Relaxed structures: Ga2TeSe

A second layer was laid on a sheet of Ga2TeSe, in different stackings. The atoms and the in-plane lattice relaxed, and the threefold axis kept the layers from sliding.

A sheet of Ga2TeSe, two layers, parallel, Te over Ga, relaxed in PBE+D3(BJ) (GPAW):
8
Lattice="3.9348 0 0 -1.9674 3.4076 0 0 0 25.8446" pbc="T T F"
Te 0 2.272 6.401
Ga 0 0 7.751
Ga 0 0 10.2
Se 0 2.272 11.314
Te 0 0 14.533
Ga 1.967 1.136 15.878
Ga 1.967 1.136 18.328
Se 0 0 19.442

A sheet of Ga2TeSe, two layers, parallel, Te over Se, relaxed in PBE+D3(BJ) (GPAW):
8
Lattice="3.9294 0 0 -1.9647 3.403 0 0 0 26.5446" pbc="T T F"
Te 0 2.269 6.382
Ga 0 0 7.734
Ga 0 0 10.184
Se 0 2.269 11.302
Te 0 2.269 15.242
Ga 0 0 16.595
Ga 0 0 19.046
Se 0 2.269 20.163

A sheet of Ga2TeSe, two layers, turned 180°, Te over Ga, relaxed in PBE+D3(BJ) (GPAW):
8
Lattice="3.9324 0 0 -1.9662 3.4056 0 0 0 25.8446" pbc="T T F"
Te 0 2.27 6.383
Ga 0 0 7.734
Ga 0 0 10.184
Se 0 2.27 11.299
Te 0 0 14.547
Ga 0 2.27 15.895
Ga 0 2.27 18.346
Se 0 0 19.46

A sheet of Ga2TeSe, two layers, turned 180°, Te over a hollow, relaxed in PBE+D3(BJ) (GPAW):
8
Lattice="3.9379 0 0 -1.9689 3.4103 0 0 0 25.8446" pbc="T T F"
Te 0 2.274 6.445
Ga 0 0 7.793
Ga 0 0 10.243
Se 0 2.274 11.354
Te 1.969 1.137 14.492
Ga 0 0 15.835
Ga 0 0 18.286
Se 1.969 1.137 19.398
